Triclinic LiSrCuClF5 from first principles

LiSrCuClF5 was modelled from LiSrCuF6 (P312) by replacing 16.7% of the F by Cl in an ordered pattern.

Structure relaxed by r2SCAN in our DFT code. Relaxed separately: the hybrid HSE06 (our DFT code) and PBEsol (our DFT code).

Computing times, on virtual CPUs of a shared AMD EPYC server
Method | k-points | One run
r2SCAN (our DFT code) | 8×8×7 | 2.4 min on 4 CPUs
PBEsol (our DFT code) | 8×8×7 | 3.4 min on 2 CPUs
TM (VASP) | 8×8×7 | not given
HSE06 (our DFT code) | 3×3×3 | 2.2 min on 1 CPU
HISS (our DFT code) | 3×3×3 | 2.9 min on 1 CPU
PBEsol+DMFT (w2dynamics) | 8×8×6 | not given
One run is the wall time to compute the 9-atom cell from scratch, at fixed geometry with those k-points, plus any analysis of its bands, orbitals and charges, which differs between methods. Semilocal runs correct the energies, forces and stresses of HSE06 (our DFT code) and HISS (our DFT code) for a coarse k-mesh, and a single run's time leaves them out. DMFT's k-points and times are for primitive cells, which can have fewer atoms, and one run covers its bands and all the iterations of its loop.

The HSE06 k-mesh is coarse, which can put its gap about 0.05 eV off. Bulk LiSrCuClF5 was computed with parallel spins. At its relaxed geometry under PBEsol, the lower of two antiparallel starts ends within 15 meV per magnetic atom, so the true order is left open.

data_LiSrCuClF5
_symmetry_space_group_name_H-M 'P1'
_symmetry_Int_Tables_number 1
_cell_length_a 5.26
_cell_length_b 5.282
_cell_length_c 5.414
_cell_angle_alpha 94.46
_cell_angle_beta 93.8
_cell_angle_gamma 119.85
loop_
_atom_site_label
_atom_site_fract_x
_atom_site_fract_y
_atom_site_fract_z
Li1 0.0265 0.9989 0.9743
Cl1 0.7045 0.059 0.2665
F1 0.3807 0.3666 0.173
F2 0.9913 0.683 0.1893
F3 0.6936 0.6305 0.7715
F4 0.3391 0.0376 0.7823
F5 0.9346 0.2831 0.8171
Cu1 0.6703 0.3518 0.9937
Sr1 0.2595 0.5893 0.5324

Property | r2SCAN | HSE06 | PBEsol
Band gap (eV) | 1.42 | 2.59 | 0.78
Formation energy (eV/atom) | −2.673 | −2.525 | −2.397
Spin moment per atom (μB) | 0.22 | 0.22 | 0.22
Volume per atom (Å³) | 14.35 | 14.59 | 14.29

In r2SCAN the valence edge is mainly Cl p and F p; the conduction edge is mainly Cu d, F p and Cl p. Dynamical mean-field theory (PBEsol+DMFT in w2dynamics; U = 9.4 eV and J = 0.98 eV on Cu d; a static U of 4 eV on Cl p and 12 eV on F p) describes the paramagnet at 600 K. Such results depend on U and J, and a gap is typically 0.6 eV off. The paramagnet is an insulator, whose states are 25% Cu d just below the gap and 87% just above. It has a gap of about 3.5 eV and unscreened d moments of up to 1.8 μB.

At 0 K, r2SCAN finds no imaginary vibration at the zone centre. Its r2SCAN energy of mixing from LiSrCuF6 and LiSrCuCl6 in the P312 structure is +6 meV/atom.